Tetragonal Zr2Ag3 from first principles

This crystal was derived from Sc2Ag3 (I4/mmm) by replacing Sc by Zr.

The geometry is from r2SCAN (our DFT code, 500 eV cutoff) under symmetry constraints. Values from the hybrid HISS (our DFT code) follow a separate relaxation.

Computing times, on virtual CPUs of a shared AMD EPYC server
Method | k-points | One run
r2SCAN (our DFT code) | 10×10×10 | 47 s on 1 CPU
r2SCAN+D3(BJ)-ATM (our DFT code) | 10×10×10 | 42 s on 1 CPU
HISS (our DFT code) | 8×8×8 | 62 s on 6 CPUs
One run is the wall time to compute the 5-atom cell from scratch, at fixed geometry with those k-points, plus any analysis of its bands, orbitals and charges, which differs between methods.

The plasma energy is the unscreened one, from the bands' slopes on the Fermi surface, which was sampled on a fine grid of its own, and not on the k-mesh. It is not the plasmon's energy, which is shifted by transitions between bands. Among metals that have been measured, Drude fits to optical data mostly come within 10% of such values for simple and noble metals. They are up to about 40% lower for transition metals and their compounds, and lower still for strongly correlated ones. The mean over directions is a root mean square. The product ρλ of resistivity and mean free path follows from the Fermi surface alone, which was sampled on a fine grid of its own, and not on the k-mesh. It assumes one mean free path λ for all electrons, and gives neither ρ nor λ by itself. The smaller it is, the less resistivity a thin film's or wire's surfaces add. As a guide to real films it is rough: among metals that have been measured, fits to resistivity against thickness match it for some, and are larger for most, at times tenfold. The mean over directions is a harmonic one, and can be far from the value in any one direction: here the values in the basal plane and along c differ by a factor of up to 1.9. HISS tends to make a metal's bands too wide and its moments too large, so a GGA is often nearer to measurement. HISS is a doubly range-separated hybrid on PBE, with exact exchange only at middle range.

The crystal is tetragonal, I4/mmm (No. 139), with a = 3.490 Å, c = 15.919 Å. Its sites are Zr 4e (0, 0, 0.3953); Ag 2a (0, 0, 0), 4e (0, 0, 0.2048).

Method | Formation energy (eV/atom) | Volume per atom (Å³) | Drude plasma energy (mean over directions), in eV | Resistivity times mean free path, ρλ (mean over directions), in 10⁻¹⁶ Ω m²
r2SCAN | −0.004 | 19.39 | 3.03 | 14.6
HISS | n/a | 19.52 | n/a | n/a

It has no band gap in r2SCAN, and the states at the Fermi level are mainly Zr d. It has none in HISS either. GAM in the program VASP disagrees on the formation energy, giving 0.167 eV/atom.

At 0 K, r2SCAN finds no imaginary vibration at the zone centre, though PBEsol in our DFT code finds almost no stiffness against one strain.